Relaxed structures: SrZrP2O8

In SrZrP2O8, a fraction x of the P atoms was replaced by As. Every composition used one cell of 12 atoms with 2 of these sites, and the atoms and the lattice relaxed.

SrZrAsPO8 (Cm), relaxed in PBEsol (doubtful: two programs disagree under PBEsol):
{"group": "Cm", "cell": {"a": 8.406, "b": 5.472, "c": 7.535, "beta": 91.65}, "sites": [["As", "2a", 0.3617, 0, 0.7304], ["O", "2a", 0.2001, 0.5, 0.0842], ["O", "2a", 0.2372, 0, 0.5503], ["O", "2a", 0.2668, 0.5, 0.4182], ["O", "2a", 0.285, 0, 0.9306], ["O", "4b", 0.0316, 0.2668, 0.2984], ["O", "4b", 0.4783, 0.2545, 0.7092], ["P", "2a", 0.1361, 0.5, 0.2695], ["Sr", "2a", 0.4941, 0.5, 0.0054], ["Zr", "2a", 0.4992, 0.5, 0.4963]]}
